Relaxed structures: TiCu3Zn4

One point defect at a time was put into TiCu3Zn4: Zn-on-Ti antisite; Zn vacancy. The perfect cell has 32 atoms. Its lattice was held, and the atoms relaxed.

TiCu3Zn4 (P4/mmm), relaxed in r2SCAN:
{"group": "P4/mmm", "cell": {"a": 3.928, "c": 6.854}, "sites": [["Cu", "1b", 0, 0, 0.5], ["Cu", "1c", 0.5, 0.5, 0], ["Cu", "1d", 0.5, 0.5, 0.5], ["Ti", "1a", 0, 0, 0], ["Zn", "4i", 0, 0.5, 0.2649]]}

A neutral Zn-on-Ti antisite in TiCu3Zn4 (P4/mmm), 32-atom cell, relaxed in r2SCAN:
{"group": "I4/mmm", "cell": {"a": 7.856, "c": 13.708}, "sites": [["Cu", "4d", 0, 0.5, 0.25], ["Cu", "4e", 0, 0, 0.254], ["Cu", "8f", 0.25, 0.25, 0.25], ["Cu", "8h", 0.248, 0.248, 0], ["Ti", "2b", 0, 0, 0.5], ["Ti", "4c", 0, 0.5, 0], ["Zn", "2a", 0, 0, 0], ["Zn", "16n", 0, 0.248, 0.1326], ["Zn", "16n", 0, 0.2512, 0.3687]]}

A neutral Zn-on-Ti antisite in TiCu3Zn4 (P4/mmm), 32-atom cell, relaxed in PBEsol:
{"group": "I4/mmm", "cell": {"a": 7.81, "c": 13.666}, "sites": [["Cu", "4d", 0, 0.5, 0.25], ["Cu", "4e", 0, 0, 0.2543], ["Cu", "8f", 0.25, 0.25, 0.25], ["Cu", "8h", 0.248, 0.248, 0], ["Ti", "2b", 0, 0, 0.5], ["Ti", "4c", 0, 0.5, 0], ["Zn", "2a", 0, 0, 0], ["Zn", "16n", 0, 0.248, 0.1323], ["Zn", "16n", 0, 0.2514, 0.3692]]}

A neutral Zn vacancy in TiCu3Zn4 (P4/mmm), 32-atom cell, relaxed in r2SCAN:
{"group": "Imm2", "cell": {"a": 7.856, "b": 7.856, "c": 13.708}, "sites": [["Cu", "4c", 0.2306, 0.5, 0.7619], ["Cu", "4c", 0.2419, 0, 0.5035], ["Cu", "4c", 0.2476, 0, 0.9991], ["Cu", "4c", 0.2492, 0, 0.745], ["Cu", "4d", 0, 0.2497, 0.2489], ["Cu", "4d", 0, 0.2528, 0.7525], ["Ti", "4d", 0, 0.2522, 0.4998], ["Ti", "4d", 0, 0.2629, 0.9937], ["Zn", "2a", 0, 0, 0.132], ["Zn", "2a", 0, 0, 0.3653], ["Zn", "2a", 0, 0, 0.6326], ["Zn", "2a", 0, 0, 0.8669], ["Zn", "2b", 0, 0.5, 0.1304], ["Zn", "2b", 0, 0.5, 0.3649], ["Zn", "2b", 0, 0.5, 0.6333], ["Zn", "8e", 0.2475, 0.2557, 0.3668], ["Zn", "8e", 0.2485, 0.2416, 0.1327]]}

A neutral Zn vacancy in TiCu3Zn4 (P4/mmm), 32-atom cell, relaxed in PBEsol:
{"group": "Imm2", "cell": {"a": 7.81, "b": 7.81, "c": 13.666}, "sites": [["Cu", "4c", 0.2292, 0, 0.7625], ["Cu", "4c", 0.2421, 0.5, 0.503], ["Cu", "4c", 0.2476, 0.5, 0.999], ["Cu", "4c", 0.2488, 0.5, 0.7452], ["Cu", "4d", 0, 0.2474, 0.7526], ["Cu", "4d", 0, 0.2505, 0.2489], ["Ti", "4d", 0, 0.2361, 0.9933], ["Ti", "4d", 0, 0.2477, 0.4999], ["Zn", "2a", 0, 0, 0.1302], ["Zn", "2a", 0, 0, 0.3654], ["Zn", "2a", 0, 0, 0.6328], ["Zn", "2b", 0, 0.5, 0.1314], ["Zn", "2b", 0, 0.5, 0.3657], ["Zn", "2b", 0, 0.5, 0.632], ["Zn", "2b", 0, 0.5, 0.8677], ["Zn", "8e", 0.2472, 0.244, 0.3673], ["Zn", "8e", 0.2483, 0.2586, 0.1322]]}
